Trigonal RbK2I3 from first principles

The starting structure is a calculated one from the Open Quantum Materials Database.

The DFT code relaxed the cell in HSE06, with the DFT code's soft PAW datasets, plane waves to 420 eV, Gaussian smearing of 0.02 eV. That geometry also served for r2SCAN+rVV10+SOC. A copy was also relaxed with r2SCAN and the machine-learned potential PET-MAD-S 1.6.

Computing times, on virtual CPUs of a shared Intel Xeon server
Method | k-points | One run
HSE06 | 6×6×2 | 95 s on 2 CPUs
r2SCAN | 6×6×2 | 46 s on 1 CPU
r2SCAN+rVV10+SOC | 6×6×2 | 43 s on 2 CPUs
HSE03 | 5×5×2 | 70 s on 2 CPUs
PET-MAD-S 1.6 | n/a | under 1 s on 1 CPU
One run is the wall time to compute the 6-atom cell from scratch, at fixed geometry with those k-points, plus any analysis of its bands, orbitals and charges, which differs between methods. Semilocal runs correct the energies, forces and stresses of HSE03 for a coarse k-mesh, and a single run's time leaves them out.

The formation energy's elemental references include the I2 molecule.

The crystal is trigonal (P-3m1). Its primitive cell in fractional coordinates:
a, b, c = 5.12, 5.12, 12.561 Å; α, β, γ = 90°, 90°, 120°
K 0.6667 0.3333 0.3381
K 0.3333 0.6667 0.6619
Rb 0 0 0
I 0 0 0.5
I 0.6667 0.3333 0.8235
I 0.3333 0.6667 0.1765

K has 6 I at 3.59 Å; Rb has 6 I at 3.70 Å.

Property | Method and value
Band gap (eV) | HSE06 gives 4.84, r2SCAN gives 4.52, r2SCAN+rVV10+SOC gives 4.06
Formation energy (eV/atom) | HSE06 gives −1.698, r2SCAN gives −1.833, PET-MAD-S 1.6 gives −1.849
Volume per atom (Å³) | HSE06 gives 47.52, r2SCAN gives 46.56, PET-MAD-S 1.6 gives 46.32
Bulk modulus (GPa) | PET-MAD-S 1.6 gives 11
Harmonic-mean electron mass (m_e) | r2SCAN gives 0.343, r2SCAN+rVV10+SOC gives 0.341
Harmonic-mean hole mass (m_e) | r2SCAN gives 1.15, r2SCAN+rVV10+SOC gives 1.04
Shear modulus (GPa) | PET-MAD-S 1.6 gives 7
Debye temperature from elasticity (K) | PET-MAD-S 1.6 gives 132
Highest TO phonon at Γ (cm⁻¹) | PET-MAD-S 1.6 gives 127

In HSE06 the gap is direct.

At 0 K, PBEsol in a DFT program finds no imaginary vibration at the zone centre.